Crystal record: Zr2P3I3 (Pm)

This crystal was built from Hf2P3I3 (Pm; itself made from HfS3 by substitution) by replacing Hf by Zr.

We optimised the atoms and lattice with plane-wave r2SCAN+D3(BJ) in VASP, keeping the symmetry. For comparison we relaxed it with PBE+D3(BJ) (VASP).

Computing times, on virtual CPUs of a shared server
Method | k-points | One run
r2SCAN+D3(BJ) (VASP) | 6×9×4 | not given
r2SCAN+D3(BJ) (GPAW) | 6×9×4 | 4.9 min on 8 CPUs
PBE+D3(BJ) (VASP) | 6×9×4 | not given
MS2 (VASP) | 6×9×4 | not given
HSE06 (VASP) | 3×5×2 | not given
One run is the wall time to compute the 8-atom cell from scratch, at fixed geometry with those k-points, plus any analysis of its bands, orbitals and charges, which differs between methods.

The density of states is a broadened average over interpolated bands, and can be 20% or more from the value at the Fermi level itself. The formation energy's elemental references include the I2 molecule and orthorhombic P.

The crystal is monoclinic (Pm). Its primitive cell in JSON:
{"lattice_angstrom": [[5.897, 0.0, 0.7073], [0.0, 3.8646, 0.0], [-0.0594, 0.0, 9.3907]], "species": ["P", "P", "P", "I", "I", "I", "Zr", "Zr"], "fractional": [[0.0467, 0.5, 0.1671], [0.009, 0.0, 0.8509], [0.3677, 0.0, 0.8391], [0.2526, 0.0, 0.4471], [0.7325, 0.5, 0.5634], [0.5561, 0.5, 0.1374], [0.205, 0.5, 0.7022], [0.8305, 0.0, 0.2928]]}

Property | Method and value
Formation energy (eV/atom) | r2SCAN+D3(BJ) gives −0.716, PBE+D3(BJ) gives −0.654
Volume per atom (Å³) | r2SCAN+D3(BJ) gives 26.77, PBE+D3(BJ) gives 25.14
Density of states at E_F (states/eV per atom) | r2SCAN+D3(BJ) gives 0.19, PBE+D3(BJ) gives 0.22

It has no band gap in r2SCAN+D3(BJ), and the states at the Fermi level are mainly P p and Zr d.